Relaxed structures: ScCu4Sn

In ScCu4Sn, one Cu atom in 16 was replaced by Li, Co or Zn. All runs used one cell of 24 atoms, in which the atoms and the lattice relaxed.

Li substituting for Cu in ScCu4Sn (F-43m), 1 in 16, relaxed in PBEsol (VASP):
{"group": "R3m", "cell": {"a": 9.914, "c": 12.195}, "sites": [["Cu", "9b", 0.0013, 0.5007, 0.6251], ["Cu", "9b", 0.0829, 0.1658, 0.79], ["Cu", "9b", 0.1677, 0.0839, 0.4585], ["Cu", "18c", 0.0009, 0.2499, 0.125], ["Li", "3a", 0, 0, 0.6233], ["Sc", "3a", 0, 0, 0.9928], ["Sc", "9b", 0.0096, 0.5048, 0.0035], ["Sn", "3a", 0, 0, 0.2431], ["Sn", "9b", 0.0049, 0.5024, 0.2532]]}

Co substituting for Cu in ScCu4Sn (F-43m), 1 in 16, relaxed in r2SCAN (VASP):
{"group": "R3m", "cell": {"a": 9.893, "c": 12.277}, "sites": [["Co", "3a", 0, 0, 0.6258], ["Cu", "9b", 0.0828, 0.1657, 0.7926], ["Cu", "9b", 0.1669, 0.0835, 0.4582], ["Cu", "9b", 0.1674, 0.3347, 0.9588], ["Cu", "18c", 0.0006, 0.2496, 0.1246], ["Sc", "3a", 0, 0, 0.9984], ["Sc", "9b", 0.1715, 0.3431, 0.3337], ["Sn", "3a", 0, 0, 0.2493], ["Sn", "9b", 0.0046, 0.5023, 0.2497]]}

Co substituting for Cu in ScCu4Sn (F-43m), 1 in 16, relaxed in PBEsol (VASP):
{"group": "R3m", "cell": {"a": 9.839, "c": 12.207}, "sites": [["Co", "3a", 0, 0, 0.6259], ["Cu", "9b", 0.0828, 0.1656, 0.7927], ["Cu", "9b", 0.1669, 0.0834, 0.4581], ["Cu", "9b", 0.1673, 0.3346, 0.9588], ["Cu", "18c", 0.0006, 0.2496, 0.1246], ["Sc", "3a", 0, 0, 0.9983], ["Sc", "9b", 0.1715, 0.343, 0.3337], ["Sn", "3a", 0, 0, 0.2494], ["Sn", "9b", 0.0048, 0.5024, 0.2497]]}

Zn substituting for Cu in ScCu4Sn (F-43m), 1 in 16, relaxed in r2SCAN (VASP):
{"group": "R3m", "cell": {"a": 10.031, "c": 12.205}, "sites": [["Cu", "9b", 0.0002, 0.5001, 0.6254], ["Cu", "9b", 0.0831, 0.1661, 0.7914], ["Cu", "9b", 0.1676, 0.0838, 0.459], ["Cu", "18c", 0.0005, 0.2507, 0.1245], ["Sc", "3a", 0, 0, 0.0015], ["Sc", "9b", 0.0047, 0.5024, 0.9995], ["Sn", "3a", 0, 0, 0.2503], ["Sn", "9b", 0.1692, 0.3384, 0.583], ["Zn", "3a", 0, 0, 0.6266]]}

Zn substituting for Cu in ScCu4Sn (F-43m), 1 in 16, relaxed in PBEsol (VASP):
{"group": "R3m", "cell": {"a": 9.973, "c": 12.14}, "sites": [["Cu", "9b", 0.0001, 0.5, 0.6254], ["Cu", "9b", 0.0831, 0.1663, 0.7914], ["Cu", "9b", 0.1676, 0.0838, 0.459], ["Cu", "18c", 0.0005, 0.2507, 0.1245], ["Sc", "3a", 0, 0, 0.0016], ["Sc", "9b", 0.005, 0.5025, 0.9995], ["Sn", "3a", 0, 0, 0.2502], ["Sn", "9b", 0.1692, 0.3383, 0.5829], ["Zn", "3a", 0, 0, 0.6265]]}
